Crystal record: Na2CaSnO4 (C2/m)

Na2CaSnO4 was derived from Na2CdSnO4 (C2/m; itself made from NaCoO2 by substitution) by replacing Cd by Ca.

How was it computed?
Structure relaxed by PBEsol in the program Quantum ESPRESSO. Also run on that structure: PBE (VASP). Relaxed separately: the machine-learned potential SevenNet-0.

Computing times, on virtual CPUs of a shared server
Method | k-points | One run
PBEsol (Quantum ESPRESSO) | 8×8×5 | 2.1 min on 8 CPUs
PBE (VASP) | 8×8×5 | not given
SevenNet-0 | n/a | under 1 s on 1 CPU
One run is the wall time to compute the 8-atom cell from scratch, at fixed geometry with those k-points, plus any analysis of its bands, orbitals and charges, which differs between methods.

Where are the atoms?
Monoclinic, C2/m (No. 12), with a = 11.132 Å, b = 3.257 Å, c = 5.725 Å, β = 100.3°
O 4i (0.1066, 0, 0.835), 4i (0.6052, 0, 0.390)
Na 4i (0.2519, 0, 0.251)
Ca 2b (0, 1/2, 0)
Sn 2c (0, 0, 1/2)

Na has 6 O at 2.36 to 2.63 Å; Ca has 6 O at 2.31 to 2.33 Å; Sn has 6 O at 2.07 to 2.16 Å.

What does the calculation predict?
Property | Method and value
Band gap (eV) | PBEsol gives 2.08, PBE gives 2.15
Formation energy (eV/atom) | PBEsol gives −2.075, SevenNet-0 gives −2.040
Volume per atom (Å³) | PBEsol gives 12.76, SevenNet-0 gives 13.24
Bulk modulus (GPa) | SevenNet-0 gives 78
Harmonic-mean electron mass (m_e) | PBE gives 0.339

In PBEsol the gap is direct; the valence edge is mainly O p.

What is known of its stability?
At 0 K, SevenNet-0 finds no imaginary vibration in a supercell of 64 atoms.